Relaxed structures: TiNbB4

One point defect at a time was put into TiNbB4: B vacancy; Nb-on-Ti antisite; Nb vacancy. The perfect cell has 54 atoms. Its lattice was held, and the atoms relaxed.

TiNbB4 (P-3m1), relaxed in r2SCAN:
{"group": "P-3m1", "cell": {"a": 3.065, "c": 6.538}, "sites": [["B", "2d", "1/3", "2/3", 0.2583], ["B", "2d", "1/3", "2/3", 0.7415], ["Nb", "1a", 0, 0, 0], ["Ti", "1b", 0, 0, 0.5]]}

TiNbB4 (started in P-3m1), relaxed in PBEsol:
{"group": "P6/mmm", "cell": {"a": 3.058, "c": 6.462}, "sites": [["B", "4h", "1/3", "2/3", 0.2584], ["Nb", "1a", 0, 0, 0], ["Ti", "1b", 0, 0, 0.5]]}

A neutral B vacancy in TiNbB4 (P-3m1), 54-atom cell, relaxed in r2SCAN:
{"group": "R3m", "cell": {"a": 9.194, "c": 19.613}, "sites": [["B", "3a", 0, 0, 0.3067], ["B", "3a", 0, 0, 0.4694], ["B", "3a", 0, 0, 0.6415], ["B", "3a", 0, 0, 0.8032], ["B", "3a", 0, 0, 0.9776], ["B", "9b", 0.2211, 0.4421, 0.8038], ["B", "9b", 0.2216, 0.4432, 0.3071], ["B", "9b", 0.2218, 0.4437, 0.9749], ["B", "9b", 0.2219, 0.4439, 0.1361], ["B", "9b", 0.2221, 0.4442, 0.4694], ["B", "9b", 0.2222, 0.4443, 0.642], ["B", "18c", 0.0001, 0.333, 0.9751], ["B", "18c", 0.0015, 0.3341, 0.803], ["Nb", "9b", 0.1105, 0.2211, 0.2212], ["Nb", "9b", 0.1107, 0.2214, 0.8892], ["Nb", "9b", 0.1111, 0.2222, 0.5548], ["Ti", "9b", 0.1107, 0.5553, 0.0557], ["Ti", "9b", 0.1108, 0.5554, 0.7227], ["Ti", "9b", 0.111, 0.2219, 0.7223]]}

A neutral B vacancy in TiNbB4 (P-3m1), 54-atom cell, relaxed in PBEsol:
{"group": "R3m", "cell": {"a": 9.175, "c": 19.386}, "sites": [["B", "3a", 0, 0, 0.3068], ["B", "3a", 0, 0, 0.4694], ["B", "3a", 0, 0, 0.6415], ["B", "3a", 0, 0, 0.8031], ["B", "3a", 0, 0, 0.9775], ["B", "9b", 0.2216, 0.4432, 0.8037], ["B", "9b", 0.2216, 0.4432, 0.3072], ["B", "9b", 0.2219, 0.4438, 0.975], ["B", "9b", 0.2219, 0.4439, 0.1361], ["B", "9b", 0.2221, 0.4442, 0.4694], ["B", "9b", 0.2222, 0.4444, 0.642], ["B", "18c", 0.0002, 0.333, 0.9751], ["B", "18c", 0.0016, 0.3343, 0.8029], ["Nb", "9b", 0.1106, 0.2212, 0.2214], ["Nb", "9b", 0.1108, 0.2215, 0.8892], ["Nb", "9b", 0.1111, 0.2221, 0.5549], ["Ti", "9b", 0.1106, 0.5553, 0.7225], ["Ti", "9b", 0.1107, 0.5554, 0.0556], ["Ti", "9b", 0.111, 0.222, 0.7222]]}

A neutral Nb-on-Ti antisite in TiNbB4 (P-3m1), 54-atom cell, relaxed in r2SCAN:
{"group": "R-3m", "cell": {"a": 9.194, "c": 19.613}, "sites": [["B", "18h", 0.1093, 0.5546, 0.5851], ["B", "18h", 0.1094, 0.5547, 0.7482], ["B", "18h", 0.1108, 0.2216, 0.7472], ["B", "18h", 0.1108, 0.2216, 0.5861], ["B", "18h", 0.1111, 0.2221, 0.2529], ["B", "18h", 0.1111, 0.5555, 0.0804], ["Nb", "3a", 0, 0, 0], ["Nb", "3b", 0, 0, 0.5], ["Nb", "6c", 0, 0, 0.1664], ["Nb", "18g", 0, 0.3331, 0.5], ["Ti", "6c", 0, 0, 0.3334], ["Ti", "18f", 0, 0.3333, 0]]}

A neutral Nb-on-Ti antisite in TiNbB4 (P-3m1), 54-atom cell, relaxed in PBEsol:
{"group": "R-3m", "cell": {"a": 9.175, "c": 19.386}, "sites": [["B", "18h", 0.1093, 0.5547, 0.5851], ["B", "18h", 0.1094, 0.5547, 0.7482], ["B", "18h", 0.1108, 0.2216, 0.5862], ["B", "18h", 0.1108, 0.2216, 0.7472], ["B", "18h", 0.1111, 0.5555, 0.0804], ["B", "18h", 0.1111, 0.2222, 0.2529], ["Nb", "3a", 0, 0, 0], ["Nb", "3b", 0, 0, 0.5], ["Nb", "6c", 0, 0, 0.1666], ["Nb", "18g", 0, 0.3331, 0.5], ["Ti", "6c", 0, 0, 0.3334], ["Ti", "18f", 0, 0.3333, 0]]}

A neutral Nb vacancy in TiNbB4 (P-3m1), 54-atom cell, relaxed in r2SCAN:
{"group": "R-3m", "cell": {"a": 9.194, "c": 19.613}, "sites": [["B", "18h", 0.1095, 0.5548, 0.2471], ["B", "18h", 0.1097, 0.2195, 0.9162], ["B", "18h", 0.1098, 0.5549, 0.42], ["B", "18h", 0.1098, 0.2196, 0.0837], ["B", "18h", 0.1109, 0.2217, 0.2465], ["B", "18h", 0.111, 0.2219, 0.4197], ["Nb", "6c", 0, 0, 0.3327], ["Nb", "18f", 0, 0.3329, 0], ["Ti", "3b", 0, 0, 0.5], ["Ti", "6c", 0, 0, 0.1662], ["Ti", "18g", 0, 0.3338, 0.5]]}

A neutral Nb vacancy in TiNbB4 (P-3m1), 54-atom cell, relaxed in PBEsol:
{"group": "R-3m", "cell": {"a": 9.175, "c": 19.386}, "sites": [["B", "18h", 0.1095, 0.5547, 0.2471], ["B", "18h", 0.1098, 0.5549, 0.42], ["B", "18h", 0.1098, 0.2196, 0.9161], ["B", "18h", 0.1098, 0.2197, 0.0837], ["B", "18h", 0.1109, 0.2217, 0.2465], ["B", "18h", 0.111, 0.2219, 0.4197], ["Nb", "6c", 0, 0, 0.3328], ["Nb", "18f", 0, 0.3331, 0], ["Ti", "3b", 0, 0, 0.5], ["Ti", "6c", 0, 0, 0.1661], ["Ti", "18g", 0, 0.3338, 0.5]]}
